Relaxed structures from a DFT study of Nb on Hf's site in HfO2 (Pca21)

They can include metastable forms and reference structures, such as a clean host or a free molecule. Learned potentials proposed many of the starting structures, and made any amorphous part.

A periodic cell (Hf31NbO64, charge +1), relaxed in r2SCAN:
96
Lattice="10.4923 0 0 5.2462 -10.0601 0 5.2462 0 -10.1175" pbc="T T T"
Hf 15.92 -8.888 -10.104
Hf 13.298 -6.198 -10.099
Hf 18.505 -6.202 -10.084
Hf 10.674 -3.865 -10.106
Hf 15.907 -3.849 -10.112
Hf 8.063 -1.193 -10.092
Hf 13.293 -1.179 -10.113
O 19.843 -9.839 -8.888
O 17.156 -5.211 -8.851
O 14.529 -4.844 -8.85
O 6.669 -0.172 -8.87
O 14.552 -9.879 -8.844
O 11.91 -5.223 -8.842
O 9.291 -4.847 -8.848
O 11.94 -0.172 -8.842
O 11.166 -7.911 -8.386
O 16.441 -7.875 -8.31
O 8.566 -7.191 -8.291
O 13.809 -7.204 -8.301
O 5.957 -2.851 -8.31
O 11.201 -2.853 -8.312
O 8.58 -2.171 -8.3
O 13.825 -2.151 -8.309
Hf 12.954 -8.894 -7.586
Hf 18.184 -8.866 -7.564
Hf 10.319 -6.202 -7.578
Hf 15.56 -6.203 -7.57
Hf 7.698 -3.852 -7.575
Hf 12.942 -3.845 -7.579
Hf 5.084 -1.174 -7.584
Hf 10.336 -1.175 -7.569
O 9.075 -9.874 -6.336
O 14.319 -9.869 -6.318
O 6.452 -5.215 -6.32
O 11.697 -5.212 -6.319
O 9.08 -4.846 -6.324
O 14.316 -4.841 -6.318
O 6.457 -0.184 -6.332
O 11.696 -0.18 -6.303
O 7.157 -7.885 -5.768
O 12.394 -7.872 -5.812
O 9.782 -7.21 -5.786
O 15.029 -7.204 -5.768
O 7.165 -2.857 -5.775
O 12.407 -2.849 -5.782
O 4.543 -2.168 -5.783
O 9.786 -2.171 -5.772
Hf 10.666 -8.888 -5.058
Hf 8.044 -6.203 -5.054
Hf 13.284 -6.205 -5.052
Hf 5.416 -3.849 -5.054
Hf 8.04 -1.175 -5.052
Hf 13.289 -1.175 -5.052
Hf 15.907 -8.881 -5.036
Hf 10.667 -3.854 -5.049
O 9.282 -9.867 -3.793
O 14.526 -9.876 -3.784
O 6.656 -5.225 -3.789
O 11.912 -5.218 -3.787
O 9.284 -4.845 -3.792
O 14.534 -4.84 -3.791
O 6.658 -0.187 -3.798
O 11.914 -0.194 -3.764
O 11.205 -7.881 -3.257
O 3.333 -2.18 -3.252
O 5.958 -7.889 -3.231
O 8.57 -7.204 -3.241
O 13.833 -7.207 -3.235
O 5.955 -2.862 -3.244
O 11.203 -2.861 -3.244
O 8.573 -2.173 -3.239
Hf 5.086 -6.191 -2.553
Hf 7.706 -8.882 -2.524
Hf 12.934 -8.882 -2.527
Hf 10.319 -6.203 -2.52
Hf 7.697 -3.858 -2.521
Hf 12.948 -3.86 -2.518
Hf 5.072 -1.181 -2.526
Hf 10.31 -1.186 -2.527
O 9.06 -9.891 -1.259
O 6.453 -5.249 -1.254
O 11.691 -5.215 -1.254
O 3.831 -4.906 -1.255
O 9.076 -4.842 -1.258
O 6.46 -0.19 -1.262
O 14.346 -9.837 -1.24
O 1.152 -0.139 -1.224
O 7.138 -7.927 -0.663
O 12.418 -7.878 -0.722
O 4.585 -7.298 -0.672
O 9.769 -7.222 -0.724
O 7.171 -2.866 -0.712
O 1.916 -2.845 -0.727
O 4.542 -2.194 -0.725
O 9.785 -2.168 -0.724
Nb 5.429 -8.883 -0.012

A periodic cell (Hf31NbO64, charge -1, atomic moments summing to 1.6 μB), relaxed in r2SCAN:
96
Lattice="10.4923 0 0 5.2462 -10.0601 0 5.2462 0 -10.1175" pbc="T T T"
Nb 10.688 -8.909 -10.088
Hf 13.279 -6.205 -10.115
Hf 18.555 -6.219 -10.111
Hf 15.915 -3.861 -10.102
Hf 10.659 -3.848 -10.108
Hf 8.03 -1.162 -10.116
Hf 13.296 -1.161 -10.105
O 14.51 -9.874 -8.856
O 11.909 -5.214 -8.851
O 11.875 -0.203 -8.855
O 19.709 -9.881 -8.816
O 17.152 -5.225 -8.847
O 9.288 -4.841 -8.845
O 14.53 -4.846 -8.847
O 6.649 -0.252 -8.798
O 11.23 -7.872 -8.284
O 16.443 -7.895 -8.306
O 8.571 -7.194 -8.288
O 13.829 -7.212 -8.316
O 5.94 -2.876 -8.287
O 11.197 -2.862 -8.294
O 8.578 -2.184 -8.299
O 13.823 -2.188 -8.304
Hf 12.927 -8.889 -7.583
Hf 18.192 -8.901 -7.597
Hf 10.32 -6.209 -7.583
Hf 15.568 -6.207 -7.59
Hf 7.692 -3.861 -7.581
Hf 12.943 -3.859 -7.579
Hf 5.069 -1.161 -7.589
Hf 10.311 -1.175 -7.587
O 9.072 -9.876 -6.307
O 14.319 -9.879 -6.327
O 6.447 -5.22 -6.317
O 11.696 -5.215 -6.318
O 9.071 -4.843 -6.315
O 14.321 -4.845 -6.319
O 6.445 -0.185 -6.298
O 11.7 -0.193 -6.328
O 7.168 -7.886 -5.789
O 12.413 -7.886 -5.769
O 9.794 -7.202 -5.775
O 15.028 -7.208 -5.793
O 7.166 -2.857 -5.771
O 12.413 -2.858 -5.769
O 4.539 -2.176 -5.767
O 9.79 -2.172 -5.773
Hf 15.916 -8.884 -5.066
Hf 10.664 -8.885 -5.04
Hf 8.041 -6.209 -5.048
Hf 13.293 -6.205 -5.049
Hf 5.421 -3.857 -5.044
Hf 10.664 -3.853 -5.046
Hf 8.043 -1.173 -5.048
Hf 13.29 -1.174 -5.043
O 9.293 -9.883 -3.79
O 14.541 -9.868 -3.801
O 6.685 -5.198 -3.791
O 11.916 -5.212 -3.792
O 9.298 -4.844 -3.788
O 14.542 -4.848 -3.785
O 6.674 -0.182 -3.783
O 11.902 -0.177 -3.798
O 5.966 -7.857 -3.302
O 8.595 -7.212 -3.264
O 13.821 -7.208 -3.259
O 8.585 -2.174 -3.253
O 11.205 -7.884 -3.242
O 11.201 -2.853 -3.239
O 5.955 -2.845 -3.246
O 3.33 -2.173 -3.237
Hf 7.679 -8.875 -2.511
Hf 12.96 -8.889 -2.513
Hf 5.075 -6.221 -2.493
Hf 10.324 -6.205 -2.52
Hf 12.943 -3.855 -2.512
Hf 7.702 -3.846 -2.517
Hf 5.078 -1.165 -2.516
Hf 10.33 -1.156 -2.505
O 9.095 -9.856 -1.263
O 14.304 -9.916 -1.292
O 6.45 -5.188 -1.264
O 11.701 -5.22 -1.265
O 3.829 -4.819 -1.256
O 9.073 -4.845 -1.263
O 1.282 -0.253 -1.272
O 6.452 -0.185 -1.262
O 7.184 -7.835 -0.792
O 12.402 -7.895 -0.71
O 4.505 -7.163 -0.743
O 9.797 -7.193 -0.716
O 1.925 -2.879 -0.694
O 7.159 -2.846 -0.714
O 4.537 -2.162 -0.711
O 9.786 -2.188 -0.716
Hf 10.657 -8.888 0.001

A periodic cell (Hf31NbO64, charge -3), relaxed in r2SCAN:
96
Lattice="10.4923 0 0 5.2462 -10.0601 0 5.2462 0 -10.1175" pbc="T T T"
Hf 15.875 -3.893 -10.112
Hf 10.647 -3.824 -10.106
Hf 13.085 -6.413 -9.908
Nb 10.761 -8.36 -9.605
O 14.509 -9.857 -8.9
O 19.763 -9.861 -8.876
O 9.272 -4.826 -8.873
O 6.618 -0.157 -8.882
O 11.892 -0.175 -8.898
O 17.172 -5.236 -8.837
O 11.931 -5.093 -8.781
O 14.546 -4.845 -8.815
O 8.675 -7.286 -8.424
O 16.44 -7.881 -8.308
O 5.947 -2.861 -8.292
O 11.204 -2.813 -8.303
O 8.556 -2.153 -8.309
O 13.837 -2.149 -8.307
O 13.79 -7.121 -8.069
Hf 12.889 -8.88 -7.565
Hf 18.208 -8.914 -7.642
Hf 10.395 -6.223 -7.596
Hf 15.594 -6.175 -7.561
Hf 7.711 -3.849 -7.595
Hf 12.992 -3.816 -7.559
Hf 10.298 -1.152 -7.622
Hf 5.103 -1.126 -7.635
O 10.953 -8.208 -7.482
O 9.089 -9.877 -6.352
O 14.37 -9.874 -6.363
O 11.732 -0.202 -6.392
O 6.473 -5.207 -6.306
O 11.752 -5.242 -6.291
O 9.094 -4.841 -6.347
O 14.361 -4.802 -6.296
O 6.527 -0.297 -6.306
O 7.2 -7.879 -5.851
O 7.194 -2.885 -5.759
O 12.415 -2.861 -5.757
O 4.551 -2.169 -5.79
O 9.804 -2.181 -5.8
O 15.087 -7.156 -5.737
O 12.53 -7.964 -5.563
O 9.791 -7.102 -5.611
Hf 15.918 -8.895 -5.124
Hf 10.691 -8.848 -5.142
Hf 8.064 -1.176 -5.059
Hf 13.307 -1.161 -5.082
Hf 8.042 -6.202 -5.035
Hf 13.317 -6.19 -5.027
Hf 10.668 -3.873 -5.042
Hf 5.436 -3.832 -5.037
O 9.292 -9.872 -3.854
O 11.887 -0.169 -3.897
O 14.538 -9.863 -3.85
O 6.681 -5.191 -3.763
O 11.917 -5.201 -3.776
O 9.29 -4.853 -3.79
O 14.55 -4.838 -3.786
O 6.659 -0.19 -3.803
O 5.937 -7.873 -3.371
O 3.315 -2.165 -3.267
O 8.573 -2.209 -3.278
O 11.139 -7.9 -3.201
O 8.522 -7.198 -3.209
O 13.804 -7.165 -3.214
O 11.181 -2.853 -3.242
O 5.937 -2.835 -3.241
Hf 7.616 -8.927 -2.557
Hf 12.927 -8.874 -2.555
Hf 5.069 -1.137 -2.555
Hf 5.094 -6.227 -2.525
Hf 10.242 -6.228 -2.477
Hf 7.713 -3.864 -2.475
Hf 12.924 -3.834 -2.513
Hf 10.306 -1.136 -2.497
O 14.192 -9.999 -1.394
O 1.355 -0.383 -1.413
O 9.079 -9.824 -1.301
O 11.679 -5.251 -1.255
O 3.813 -4.813 -1.278
O 9.079 -4.818 -1.259
O 6.402 -0.171 -1.283
O 6.404 -5.193 -1.221
O 6.979 -7.874 -0.917
O 4.478 -7.193 -0.824
O 12.373 -7.873 -0.727
O 1.921 -2.92 -0.672
O 7.144 -2.82 -0.723
O 9.789 -2.193 -0.711
O 4.51 -2.149 -0.736
O 9.674 -7.212 -0.632
Hf 2.738 -1.13 -0.05
Hf 10.642 -8.884 -0.028
Hf 13.307 -6.183 -0.036
Hf 8.059 -1.14 -0.026

A periodic cell (Hf31NbO64, charge -3, atomic moments summing to 1.6 μB), relaxed in r2SCAN:
96
Lattice="10.4923 0 0 5.2462 -10.0601 0 5.2462 0 -10.1175" pbc="T T T"
Hf 18.557 -6.221 -10.112
Hf 15.884 -3.884 -10.107
Hf 10.624 -3.818 -10.108
Hf 13.202 -6.388 -9.988
Nb 11.099 -8.69 -9.895
O 14.547 -9.911 -8.899
O 19.777 -9.874 -8.885
O 11.904 -0.193 -8.889
O 11.866 -5.246 -8.811
O 17.142 -5.23 -8.843
O 9.259 -4.817 -8.846
O 14.512 -4.844 -8.833
O 6.635 -0.338 -8.79
O 16.427 -7.905 -8.303
O 8.546 -7.159 -8.269
O 5.926 -2.899 -8.282
O 11.213 -2.87 -8.297
O 8.584 -2.192 -8.32
O 13.825 -2.186 -8.286
O 13.825 -7.119 -8.121
O 11.056 -7.984 -7.827
Hf 12.907 -8.86 -7.623
Hf 18.232 -8.904 -7.647
Hf 15.59 -6.19 -7.567
Hf 12.957 -3.886 -7.582
Hf 7.684 -3.843 -7.592
Hf 5.07 -1.152 -7.611
Hf 10.317 -1.187 -7.615
Hf 10.292 -6.171 -7.53
O 9.101 -9.866 -6.352
O 14.358 -9.894 -6.385
O 11.747 -0.222 -6.391
O 6.463 -5.219 -6.293
O 11.717 -5.222 -6.287
O 9.073 -4.829 -6.311
O 14.346 -4.819 -6.289
O 6.477 -0.211 -6.301
O 7.202 -7.908 -5.829
O 15.071 -7.187 -5.765
O 7.177 -2.862 -5.775
O 12.423 -2.872 -5.771
O 4.558 -2.178 -5.759
O 9.806 -2.181 -5.794
O 9.799 -7.139 -5.686
O 12.484 -7.916 -5.615
Hf 15.915 -8.914 -5.158
Hf 10.7 -8.853 -5.089
Hf 8.05 -1.163 -5.077
Hf 13.311 -1.186 -5.096
Hf 8.037 -6.217 -5.042
Hf 13.346 -6.207 -4.997
Hf 5.431 -3.862 -5.011
Hf 10.678 -3.851 -5.022
O 9.293 -9.888 -3.852
O 14.539 -9.87 -3.863
O 11.887 -0.222 -3.875
O 6.727 -5.2 -3.756
O 11.942 -5.212 -3.767
O 9.317 -4.856 -3.783
O 6.664 -0.195 -3.796
O 14.599 -4.882 -3.749
O 5.935 -7.9 -3.441
O 8.602 -7.234 -3.305
O 3.32 -2.181 -3.265
O 8.582 -2.202 -3.294
O 11.168 -7.898 -3.207
O 13.842 -7.2 -3.178
O 11.193 -2.857 -3.233
O 5.954 -2.834 -3.242
Hf 7.655 -8.908 -2.637
Hf 12.934 -8.892 -2.539
Hf 10.279 -6.212 -2.498
Hf 7.711 -3.852 -2.471
Hf 12.948 -3.852 -2.493
Hf 5.067 -1.155 -2.549
Hf 10.299 -1.141 -2.517
Hf 5.168 -6.322 -2.412
O 14.18 -10.025 -1.407
O 9.052 -9.816 -1.321
O 11.677 -5.231 -1.253
O 9.054 -4.872 -1.258
O 1.244 -0.191 -1.334
O 6.386 -0.173 -1.278
O 7.016 -7.591 -1.216
O 6.386 -5.09 -1.24
O 3.798 -4.826 -1.241
O 12.402 -7.899 -0.706
O 4.533 -7.157 -0.661
O 9.737 -7.221 -0.663
O 1.901 -2.854 -0.705
O 7.148 -2.809 -0.704
O 9.787 -2.206 -0.725
O 4.51 -2.147 -0.746
Hf 10.65 -8.899 -0.014
Hf 2.755 -1.097 -0.033
Hf 8.066 -1.145 -0.003

A periodic cell (Hf31NbO64, charge -2, atomic moments summing to 0.9 μB), relaxed in r2SCAN:
96
Lattice="10.4923 0 0 5.2462 -10.0601 0 5.2462 0 -10.1175" pbc="T T T"
Hf 18.563 -6.227 -10.101
Hf 15.924 -3.851 -10.091
Hf 10.639 -3.821 -10.108
Hf 8.006 -1.086 -10.103
Hf 13.305 -1.142 -10.111
Nb 10.824 -8.906 -10.017
O 14.529 -9.908 -8.861
O 11.9 -5.226 -8.851
O 11.879 -0.207 -8.861
O 19.713 -9.871 -8.827
O 17.148 -5.246 -8.848
O 9.281 -4.838 -8.843
O 14.517 -4.841 -8.848
O 6.574 -0.426 -8.725
O 16.438 -7.907 -8.299
O 8.561 -7.185 -8.276
O 13.837 -7.209 -8.343
O 11.197 -2.875 -8.29
O 8.582 -2.203 -8.288
O 13.811 -2.194 -8.31
O 11.191 -7.879 -8.221
O 5.906 -2.94 -8.247
Hf 12.898 -8.92 -7.665
Hf 18.199 -8.906 -7.607
Hf 10.314 -6.194 -7.573
Hf 15.557 -6.212 -7.597
Hf 7.681 -3.862 -7.579
Hf 12.943 -3.872 -7.58
Hf 5.042 -1.183 -7.569
Hf 10.31 -1.188 -7.587
O 9.074 -9.88 -6.31
O 14.325 -9.889 -6.35
O 6.443 -5.234 -6.308
O 11.695 -5.21 -6.312
O 14.318 -4.85 -6.311
O 9.07 -4.838 -6.31
O 6.444 -0.189 -6.278
O 11.711 -0.203 -6.342
O 7.175 -7.896 -5.797
O 12.416 -7.875 -5.765
O 9.793 -7.198 -5.772
O 15.028 -7.21 -5.801
O 7.17 -2.863 -5.761
O 12.413 -2.857 -5.772
O 9.794 -2.172 -5.764
O 4.533 -2.193 -5.745
Hf 15.908 -8.896 -5.102
Hf 8.04 -6.21 -5.055
Hf 8.038 -1.159 -5.063
Hf 10.685 -8.873 -5.047
Hf 13.302 -6.219 -5.032
Hf 5.424 -3.874 -5.03
Hf 10.672 -3.85 -5.037
Hf 13.293 -1.177 -5.044
O 9.298 -9.887 -3.804
O 14.539 -9.862 -3.817
O 6.709 -5.196 -3.78
O 11.931 -5.205 -3.783
O 14.571 -4.865 -3.765
O 9.309 -4.839 -3.786
O 6.68 -0.179 -3.774
O 11.895 -0.185 -3.817
O 5.955 -7.864 -3.357
O 8.618 -7.215 -3.297
O 8.586 -2.166 -3.256
O 11.214 -7.878 -3.24
O 13.831 -7.206 -3.231
O 11.202 -2.851 -3.234
O 5.955 -2.834 -3.245
O 3.327 -2.172 -3.235
Hf 7.678 -8.863 -2.553
Hf 12.967 -8.895 -2.508
Hf 5.111 -6.258 -2.451
Hf 10.329 -6.199 -2.523
Hf 7.698 -3.83 -2.511
Hf 12.947 -3.847 -2.489
Hf 5.073 -1.156 -2.516
Hf 10.327 -1.145 -2.51
O 14.305 -9.93 -1.311
O 9.101 -9.805 -1.278
O 11.697 -5.215 -1.262
O 6.429 -5.125 -1.26
O 9.064 -4.842 -1.266
O 1.299 -0.243 -1.295
O 6.447 -0.175 -1.261
O 3.821 -4.83 -1.243
O 7.138 -7.696 -0.971
O 12.406 -7.898 -0.703
O 4.532 -7.179 -0.701
O 9.803 -7.18 -0.715
O 1.916 -2.864 -0.683
O 7.151 -2.819 -0.711
O 9.787 -2.19 -0.718
O 4.521 -2.142 -0.721
Hf 10.65 -8.882 0
Hf 8.031 -6.197 -0.004

A periodic cell (Hf31NbO64, charge -2, atomic moments summing to 2.4 μB), relaxed in r2SCAN:
96
Lattice="10.4923 0 0 5.2462 -10.0601 0 5.2462 0 -10.1175" pbc="T T T"
Hf 15.916 -3.863 -10.109
Nb 10.934 -8.771 -9.906
O 14.519 -9.883 -8.882
O 19.748 -9.883 -8.856
O 17.146 -5.235 -8.856
O 9.269 -4.823 -8.86
O 14.519 -4.836 -8.853
O 11.886 -0.196 -8.872
O 11.887 -5.233 -8.839
O 6.659 -0.323 -8.763
O 16.433 -7.903 -8.298
O 8.555 -7.173 -8.281
O 13.805 -7.192 -8.31
O 5.929 -2.894 -8.281
O 11.201 -2.865 -8.308
O 8.582 -2.189 -8.307
O 13.817 -2.187 -8.291
O 11.132 -7.927 -7.928
Hf 12.915 -8.888 -7.578
Hf 18.215 -8.903 -7.628
Hf 15.563 -6.204 -7.6
Hf 7.683 -3.856 -7.596
Hf 12.942 -3.866 -7.581
Hf 5.063 -1.155 -7.603
Hf 10.31 -1.178 -7.61
Hf 10.292 -6.177 -7.544
O 14.34 -9.887 -6.354
O 11.719 -0.201 -6.362
O 9.086 -9.865 -6.329
O 6.443 -5.226 -6.322
O 11.701 -5.212 -6.302
O 9.064 -4.832 -6.316
O 14.325 -4.84 -6.323
O 6.46 -0.209 -6.283
O 7.182 -7.898 -5.8
O 15.035 -7.202 -5.8
O 7.168 -2.865 -5.773
O 12.413 -2.86 -5.771
O 4.539 -2.175 -5.768
O 9.795 -2.174 -5.792
O 12.464 -7.919 -5.667
O 9.79 -7.159 -5.702
Hf 10.677 -8.867 -5.066
Hf 15.919 -8.895 -5.102
Hf 8.044 -1.171 -5.06
Hf 13.294 -1.171 -5.069
Hf 8.032 -6.212 -5.043
Hf 13.302 -6.199 -5.033
Hf 5.42 -3.857 -5.05
Hf 10.663 -3.843 -5.031
O 9.288 -9.876 -3.818
O 14.536 -9.859 -3.836
O 6.683 -5.193 -3.79
O 11.915 -5.21 -3.786
O 9.293 -4.839 -3.789
O 14.547 -4.848 -3.789
O 6.666 -0.192 -3.781
O 11.89 -0.188 -3.845
O 5.952 -7.867 -3.336
O 8.587 -7.201 -3.265
O 8.584 -2.188 -3.285
O 11.181 -7.896 -3.225
O 13.817 -7.189 -3.231
O 5.946 -2.843 -3.25
O 11.191 -2.85 -3.235
O 3.318 -2.163 -3.249
Hf 7.675 -8.89 -2.567
Hf 12.952 -8.893 -2.523
Hf 5.083 -6.238 -2.485
Hf 10.317 -6.205 -2.525
Hf 7.699 -3.839 -2.522
Hf 12.938 -3.845 -2.513
Hf 5.07 -1.156 -2.53
Hf 10.316 -1.128 -2.496
O 14.203 -10.007 -1.372
O 9.081 -9.836 -1.288
O 6.444 -5.168 -1.261
O 11.704 -5.218 -1.271
O 3.827 -4.809 -1.268
O 9.069 -4.836 -1.27
O 1.28 -0.25 -1.321
O 6.402 -0.173 -1.264
O 7.241 -7.773 -0.917
O 12.416 -7.901 -0.705
O 9.82 -7.165 -0.697
O 4.54 -7.15 -0.738
O 1.921 -2.875 -0.696
O 7.152 -2.834 -0.724
O 4.524 -2.156 -0.725
O 9.791 -2.197 -0.712
Hf 10.648 -8.877 -0.01
Hf 8.025 -6.197 -0.003
Hf 13.327 -6.224 -0.008
Hf 5.398 -3.84 -0.004
Hf 2.764 -1.13 -0.019
Hf 8.053 -1.15 0.001

A periodic cell (Hf31NbO64, atomic moments summing to 0.9 μB), relaxed in r2SCAN:
96
Lattice="10.4923 0 0 5.2462 -10.0601 0 5.2462 0 -10.1175" pbc="T T T"
Nb 10.685 -8.875 -10.097
Hf 15.91 -8.885 -10.111
Hf 13.286 -6.197 -10.114
Hf 18.537 -6.211 -10.109
Hf 10.665 -3.851 -10.109
Hf 15.91 -3.855 -10.108
Hf 8.041 -1.173 -10.105
Hf 13.297 -1.162 -10.107
O 17.155 -5.216 -8.855
O 9.291 -4.845 -8.851
O 14.529 -4.845 -8.852
O 14.531 -9.875 -8.849
O 19.769 -9.853 -8.828
O 11.906 -5.223 -8.849
O 6.655 -0.218 -8.831
O 11.908 -0.185 -8.848
O 11.182 -7.919 -8.335
O 16.442 -7.884 -8.309
O 8.572 -7.193 -8.297
O 13.81 -7.21 -8.312
O 5.949 -2.863 -8.301
O 11.2 -2.858 -8.303
O 8.579 -2.177 -8.308
O 13.825 -2.17 -8.307
Hf 12.948 -8.9 -7.582
Hf 18.192 -8.885 -7.579
Hf 10.317 -6.201 -7.581
Hf 15.564 -6.204 -7.583
Hf 7.695 -3.856 -7.582
Hf 12.944 -3.854 -7.581
Hf 5.075 -1.168 -7.583
Hf 10.324 -1.176 -7.578
O 9.072 -9.876 -6.313
O 14.318 -9.877 -6.321
O 6.449 -5.217 -6.324
O 11.694 -5.212 -6.324
O 9.076 -4.847 -6.326
O 14.319 -4.844 -6.323
O 6.451 -0.185 -6.314
O 11.696 -0.184 -6.317
O 7.163 -7.883 -5.774
O 12.399 -7.877 -5.801
O 9.786 -7.206 -5.783
O 15.028 -7.208 -5.786
O 7.166 -2.858 -5.774
O 12.411 -2.853 -5.778
O 4.541 -2.174 -5.774
O 9.786 -2.174 -5.777
Hf 8.041 -6.202 -5.052
Hf 13.286 -6.204 -5.057
Hf 5.418 -3.854 -5.051
Hf 10.666 -3.853 -5.051
Hf 10.665 -8.886 -5.048
Hf 15.913 -8.883 -5.05
Hf 8.042 -1.175 -5.047
Hf 13.29 -1.175 -5.046
O 9.292 -9.872 -3.788
O 14.539 -9.875 -3.791
O 6.669 -5.21 -3.793
O 11.914 -5.212 -3.794
O 9.291 -4.84 -3.794
O 14.536 -4.843 -3.792
O 6.671 -0.179 -3.789
O 11.916 -0.186 -3.782
O 5.959 -7.877 -3.261
O 11.206 -7.879 -3.252
O 13.826 -7.207 -3.266
O 8.581 -7.2 -3.25
O 11.203 -2.851 -3.248
O 5.958 -2.85 -3.247
O 3.336 -2.174 -3.245
O 8.582 -2.17 -3.242
Hf 7.702 -8.88 -2.524
Hf 12.953 -8.881 -2.517
Hf 5.078 -6.205 -2.522
Hf 10.324 -6.199 -2.524
Hf 7.7 -3.85 -2.52
Hf 12.946 -3.855 -2.522
Hf 5.079 -1.17 -2.519
Hf 10.325 -1.168 -2.514
O 9.075 -9.874 -1.26
O 14.328 -9.868 -1.258
O 6.453 -5.205 -1.263
O 11.698 -5.211 -1.264
O 3.829 -4.849 -1.259
O 9.077 -4.839 -1.263
O 1.201 -0.153 -1.254
O 6.457 -0.183 -1.261
O 4.522 -7.222 -0.751
O 7.151 -7.868 -0.736
O 12.397 -7.881 -0.719
O 9.778 -7.205 -0.723
O 1.912 -2.845 -0.723
O 7.166 -2.849 -0.712
O 4.538 -2.172 -0.717
O 9.788 -2.17 -0.718

A periodic cell (Hf31NbO64, charge -5), relaxed in r2SCAN:
96
Lattice="10.4923 0 0 5.2462 -10.0601 0 5.2462 0 -10.1175" pbc="T T T"
Hf 15.868 -8.875 -10.113
Hf 15.877 -3.91 -10.112
Hf 10.623 -3.824 -10.109
Hf 13.266 -1.143 -10.108
Hf 18.938 -6.462 -9.955
Hf 13.073 -6.436 -9.893
Nb 10.904 -8.418 -9.775
O 14.494 -9.886 -8.888
O 19.669 -9.801 -8.86
O 17.163 -5.24 -8.909
O 11.843 -0.203 -8.869
O 11.927 -5.067 -8.836
O 9.277 -4.794 -8.824
O 14.535 -4.819 -8.817
O 6.578 -0.256 -8.816
O 16.379 -7.933 -8.257
O 5.941 -2.868 -8.267
O 11.215 -2.81 -8.301
O 8.562 -2.173 -8.319
O 13.837 -2.139 -8.292
O 13.794 -7.078 -8.035
O 8.415 -7.076 -7.922
O 10.976 -8.189 -7.652
Hf 12.904 -8.86 -7.597
Hf 18.176 -8.928 -7.578
Hf 10.355 -6.258 -7.592
Hf 15.621 -6.161 -7.603
Hf 7.695 -3.881 -7.635
Hf 12.988 -3.834 -7.584
Hf 10.284 -1.174 -7.612
Hf 5.073 -1.094 -7.626
O 14.353 -9.882 -6.356
O 11.731 -0.226 -6.37
O 9.094 -9.876 -6.316
O 6.498 -5.216 -6.334
O 11.772 -5.225 -6.341
O 9.125 -4.809 -6.322
O 14.397 -4.778 -6.311
O 6.503 -0.265 -6.269
O 15.111 -7.151 -5.767
O 7.204 -2.876 -5.769
O 12.429 -2.861 -5.771
O 4.561 -2.164 -5.769
O 9.816 -2.17 -5.783
O 7.208 -7.954 -5.74
O 12.509 -7.928 -5.624
O 9.865 -7.117 -5.6
Hf 10.731 -8.857 -5.075
Hf 15.905 -8.902 -5.132
Hf 8.083 -6.224 -5.094
Hf 13.339 -6.178 -5.083
Hf 5.46 -3.832 -5.056
Hf 10.685 -3.876 -5.05
Hf 8.06 -1.172 -5.038
Hf 13.316 -1.191 -5.049
O 11.903 -0.207 -3.859
O 9.328 -9.892 -3.83
O 14.574 -9.876 -3.829
O 6.722 -5.199 -3.811
O 11.953 -5.193 -3.833
O 9.309 -4.847 -3.788
O 14.583 -4.829 -3.781
O 6.717 -0.145 -3.757
O 5.935 -7.882 -3.447
O 8.567 -7.221 -3.301
O 13.803 -7.165 -3.327
O 5.951 -2.809 -3.274
O 11.2 -2.843 -3.257
O 8.584 -2.22 -3.281
O 3.314 -2.18 -3.239
O 11.178 -7.886 -3.148
Hf 7.626 -8.881 -2.604
Hf 5.128 -6.256 -2.564
Hf 12.984 -8.803 -2.473
Hf 10.231 -6.207 -2.472
Hf 7.704 -3.874 -2.482
Hf 12.923 -3.893 -2.467
Hf 10.312 -1.154 -2.478
Hf 5.071 -1.149 -2.525
O 11.547 -5.103 -1.377
O 8.879 -0.037 -1.411
O 9.024 -9.82 -1.299
O 6.318 -5.093 -1.3
O 8.984 -4.862 -1.251
O 1.235 -0.193 -1.321
O 6.354 -0.143 -1.251
O 7.006 -7.635 -1.168
O 3.788 -4.935 -1.219
O 14.934 -7.491 -1.117
O 1.908 -2.843 -0.701
O 7.12 -2.794 -0.735
O 4.491 -2.155 -0.743
O 9.78 -2.207 -0.693
O 12.416 -7.898 -0.607
O 9.706 -7.215 -0.641
Hf 2.697 -1.08 -0.034
